Relaxed structures: MgH2

In MgH2 at 16 GPa, every Mg atom was replaced by Ca or Pb. Each began in the structure of MgH2, and the atoms and the lattice relaxed at 16 GPa within its symmetry.

CaH2 (P42/mnm), at 16 GPa, relaxed in PBE (VASP):
{"group": "P4_2/mnm", "cell": {"a": 4.341, "c": 3.637}, "sites": [["Ca", "2a", 0, 0, 0], ["H", "4f", 0.1711, 0.8289, 0.5]]}

PbH2 (P42/mnm), at 16 GPa, relaxed in PBE (VASP):
{"group": "P4_2/mnm", "cell": {"a": 4.359, "c": 3.78}, "sites": [["H", "4f", 0.1669, 0.8331, 0.5], ["Pb", "2a", 0, 0, 0]]}
